Relaxed structures: Zr2NbReS8

A uniaxial stress strained Zr2NbReS8 along [001]. Positive strain is tensile. Indices refer to the conventional cell of the ordered crystal (Imm2). The atoms and the rest of the lattice relaxed, so that the only stress is the imposed one.

Zr2NbReS8 (Imm2), -1.5% uniaxial strain along [001], relaxed in r2SCAN+D3(BJ):
{"group": "Imm2", "cell": {"a": 3.394, "b": 24.673, "c": 5.765}, "sites": [["Nb", "2a", 0, 0, 0.3349], ["Re", "2b", 0, 0.5, 0.3381], ["S", "4d", 0, 0.0603, 0.6786], ["S", "4d", 0, 0.183, 0.3377], ["S", "4d", 0, 0.3141, 0.3216], ["S", "4d", 0, 0.4379, 0.6595], ["Zr", "4d", 0, 0.2547, 0.6661]]}

Zr2NbReS8 (Imm2), -1.5% uniaxial strain along [001], relaxed in rVV10:
{"group": "Imm2", "cell": {"a": 3.441, "b": 24.727, "c": 5.834}, "sites": [["Nb", "2a", 0, 0, 0.6658], ["Re", "2b", 0, 0.5, 0.6621], ["S", "4d", 0, 0.0612, 0.3221], ["S", "4d", 0, 0.1817, 0.6594], ["S", "4d", 0, 0.3141, 0.6813], ["S", "4d", 0, 0.4372, 0.3401], ["Zr", "4d", 0, 0.2568, 0.3333]]}

Zr2NbReS8 (Imm2), -0.75% uniaxial strain along [001], relaxed in r2SCAN+D3(BJ):
{"group": "Imm2", "cell": {"a": 3.384, "b": 24.647, "c": 5.809}, "sites": [["Nb", "2a", 0, 0, 0.6658], ["Re", "2b", 0, 0.5, 0.6628], ["S", "4d", 0, 0.0603, 0.3227], ["S", "4d", 0, 0.1831, 0.661], ["S", "4d", 0, 0.3142, 0.6762], ["S", "4d", 0, 0.438, 0.342], ["Zr", "4d", 0, 0.2544, 0.3338]]}

Zr2NbReS8 (Imm2), -0.75% uniaxial strain along [001], relaxed in rVV10:
{"group": "Imm2", "cell": {"a": 3.431, "b": 24.696, "c": 5.878}, "sites": [["Nb", "2a", 0, 0, 0.3342], ["Re", "2b", 0, 0.5, 0.3377], ["S", "4d", 0, 0.0612, 0.6773], ["S", "4d", 0, 0.1818, 0.3415], ["S", "4d", 0, 0.3142, 0.32], ["S", "4d", 0, 0.4372, 0.6591], ["Zr", "4d", 0, 0.2566, 0.6661]]}

Zr2NbReS8 (Imm2), +0.75% uniaxial strain along [001], relaxed in r2SCAN+D3(BJ):
{"group": "Imm2", "cell": {"a": 3.364, "b": 24.594, "c": 5.897}, "sites": [["Nb", "2a", 0, 0, 0.6667], ["Re", "2b", 0, 0.5, 0.6639], ["S", "4d", 0, 0.0603, 0.3243], ["S", "4d", 0, 0.1834, 0.659], ["S", "4d", 0, 0.3144, 0.6725], ["S", "4d", 0, 0.4381, 0.3443], ["Zr", "4d", 0, 0.2537, 0.3346]]}

Zr2NbReS8 (Imm2), +0.75% uniaxial strain along [001], relaxed in rVV10:
{"group": "Imm2", "cell": {"a": 3.41, "b": 24.63, "c": 5.967}, "sites": [["Nb", "2a", 0, 0, 0.3334], ["Re", "2b", 0, 0.5, 0.3366], ["S", "4d", 0, 0.0612, 0.6756], ["S", "4d", 0, 0.1821, 0.3441], ["S", "4d", 0, 0.3143, 0.3232], ["S", "4d", 0, 0.4373, 0.6568], ["Zr", "4d", 0, 0.2562, 0.6652]]}

Zr2NbReS8 (Imm2), +1.5% uniaxial strain along [001], relaxed in r2SCAN+D3(BJ):
{"group": "Imm2", "cell": {"a": 3.355, "b": 24.562, "c": 5.941}, "sites": [["Nb", "2a", 0, 0, 0.6673], ["Re", "2b", 0, 0.5, 0.6645], ["S", "4d", 0, 0.0602, 0.3252], ["S", "4d", 0, 0.1835, 0.6584], ["S", "4d", 0, 0.3145, 0.6704], ["S", "4d", 0, 0.4381, 0.3454], ["Zr", "4d", 0, 0.2532, 0.3346]]}

Zr2NbReS8 (Imm2), +1.5% uniaxial strain along [001], relaxed in rVV10:
{"group": "Imm2", "cell": {"a": 3.401, "b": 24.593, "c": 6.011}, "sites": [["Nb", "2a", 0, 0, 0.3327], ["Re", "2b", 0, 0.5, 0.3359], ["S", "4d", 0, 0.0612, 0.6747], ["S", "4d", 0, 0.1822, 0.3454], ["S", "4d", 0, 0.3143, 0.3249], ["S", "4d", 0, 0.4373, 0.6556], ["Zr", "4d", 0, 0.2559, 0.6651]]}

Zr2NbReS8 (Imm2), +1.5% uniaxial strain along [001], other dimensions held, relaxed in r2SCAN+D3(BJ):
{"group": "Imm2", "cell": {"a": 3.374, "b": 24.624, "c": 5.941}, "sites": [["Nb", "2a", 0, 0, 0.3329], ["Re", "2b", 0, 0.5, 0.3356], ["S", "4d", 0, 0.06, 0.6752], ["S", "4d", 0, 0.1837, 0.3416], ["S", "4d", 0, 0.3141, 0.3285], ["S", "4d", 0, 0.4383, 0.6549], ["Zr", "4d", 0, 0.2536, 0.6656]]}

Zr2NbReS8 (Imm2), +1.5% uniaxial strain along [001], other dimensions held, relaxed in rVV10:
{"group": "Imm2", "cell": {"a": 3.421, "b": 24.663, "c": 6.011}, "sites": [["Nb", "2a", 0, 0, 0.3329], ["Re", "2b", 0, 0.5, 0.3361], ["S", "4d", 0, 0.0609, 0.6751], ["S", "4d", 0, 0.1823, 0.3449], ["S", "4d", 0, 0.314, 0.3241], ["S", "4d", 0, 0.4375, 0.656], ["Zr", "4d", 0, 0.2561, 0.6654]]}
